Relaxed structures: NbIrIn

Films of NbIrIn with (10-10) faces were cut to different thicknesses. Each has the bulk's composition, and bare surfaces. Indices refer to the conventional cell of the ordered crystal (P-62m). The in-plane lattice was held at the bulk's, and all atoms relaxed.

NbIrIn (P-62m), relaxed in PBEsol:
{"group": "P-62m", "cell": {"a": 7.704, "c": 2.958}, "sites": [["In", "3g", 0, 0.2951, 0.5], ["Ir", "1a", 0, 0, 0], ["Ir", "2d", "1/3", "2/3", 0.5], ["Nb", "3f", 0, 0.6298, 0]]}

The (10-10) surface of NbIrIn (P-62m), 6.7 Å film, relaxed in r2SCAN:
9
Lattice="2.9794 0 0 0 7.7498 0 0 0 17.9388" pbc="T T F"
In 1.49 2.759 6.605
Nb 0 5.429 6.596
Ir 1.49 0.015 6.998
Nb 0 1.064 8.969
Ir 0 3.677 8.969
In 1.49 5.978 8.969
Ir 1.49 0.015 10.941
In 1.49 2.759 11.334
Nb 0 5.429 11.343

The (10-10) surface of NbIrIn (P-62m), 6.7 Å film, relaxed in PBEsol:
9
Lattice="2.958 0 0 0 7.7039 0 0 0 17.9388" pbc="T T F"
In 1.479 2.737 6.616
Nb 0 5.389 6.625
Ir 1.479 0.008 6.984
Nb 0 1.066 8.969
Ir 0 3.663 8.969
In 1.479 5.967 8.969
Ir 1.479 0.008 10.955
In 1.479 2.737 11.323
Nb 0 5.389 11.314

The (10-10) surface of NbIrIn (P-62m), 13.3 Å film, relaxed in r2SCAN:
18
Lattice="2.9794 0 0 0 7.7498 0 0 0 24.6107" pbc="T T F"
In 1.49 2.585 6.368
Nb 0 5.317 6.63
Ir 1.49 7.61 6.94
Ir 0 3.757 8.637
Nb 0 1.052 8.835
In 1.49 6.045 9.12
In 1.49 2.929 10.833
Ir 1.49 0.131 11.126
Nb 0 5.449 11.598
Nb 0 1.574 13.013
Ir 1.49 4.006 13.484
In 1.49 6.803 13.778
In 1.49 2.17 15.491
Nb 0 4.927 15.775
Ir 0 7.632 15.973
Ir 1.49 3.735 17.671
Nb 0 1.442 17.981
In 1.49 6.46 18.242

The (10-10) surface of NbIrIn (P-62m), 13.3 Å film, relaxed in PBEsol:
18
Lattice="2.958 0 0 0 7.7039 0 0 0 24.6107" pbc="T T F"
In 1.479 2.587 6.419
Nb 0 5.299 6.673
Ir 1.479 7.579 6.957
Ir 0 3.738 8.682
Nb 0 1.045 8.867
In 1.479 6.024 9.129
In 1.479 2.885 10.855
Ir 1.479 0.115 11.145
Nb 0 5.397 11.582
Nb 0 1.545 13.029
Ir 1.479 3.967 13.465
In 1.479 6.737 13.755
In 1.479 2.172 15.481
Nb 0 4.897 15.744
Ir 0 7.59 15.929
Ir 1.479 3.727 17.654
Nb 0 1.447 17.938
In 1.479 6.439 18.191

The (10-10) surface of NbIrIn (P-62m), 20.0 Å film, relaxed in r2SCAN:
27
Lattice="2.9794 0 0 0 7.7498 0 0 0 31.2826" pbc="T T F"
In 1.49 2.594 6.382
Nb 0 5.309 6.635
Ir 1.49 7.615 6.92
Ir 0 3.758 8.67
Nb 0 1.04 8.824
In 1.49 6.059 9.094
In 1.49 2.825 10.832
Ir 1.49 0.086 11.151
Nb 0 5.344 11.505
Nb 0 1.519 13.109
Ir 1.49 3.916 13.429
In 1.49 6.688 13.661
Ir 0 0.03 15.641
In 1.49 2.296 15.641
Nb 0 4.915 15.641
In 1.49 6.688 17.621
Ir 1.49 3.916 17.854
Nb 0 1.519 18.173
Nb 0 5.344 19.778
Ir 1.49 0.086 20.131
In 1.49 2.825 20.451
In 1.49 6.059 22.189
Nb 0 1.04 22.459
Ir 0 3.758 22.612
Ir 1.49 7.615 24.362
Nb 0 5.309 24.648
In 1.49 2.594 24.901

The (10-10) surface of NbIrIn (P-62m), 20.0 Å film, relaxed in PBEsol:
27
Lattice="2.958 0 0 0 7.7039 0 0 0 31.2826" pbc="T T F"
In 1.479 2.598 6.453
Nb 0 5.294 6.695
Ir 1.479 7.585 6.959
Ir 0 3.743 8.732
Nb 0 1.038 8.875
In 1.479 6.039 9.125
In 1.479 2.795 10.873
Ir 1.479 0.076 11.184
Nb 0 5.304 11.518
Nb 0 1.495 13.134
Ir 1.479 3.884 13.438
In 1.479 6.631 13.668
Ir 0 0.024 15.641
In 1.479 2.283 15.641
Nb 0 4.88 15.641
In 1.479 6.631 17.614
Ir 1.479 3.884 17.844
Nb 0 1.495 18.149
Nb 0 5.304 19.764
Ir 1.479 0.076 20.098
In 1.479 2.795 20.41
In 1.479 6.039 22.157
Nb 0 1.038 22.408
Ir 0 3.743 22.55
Ir 1.479 7.585 24.323
Nb 0 5.294 24.587
In 1.479 2.598 24.829
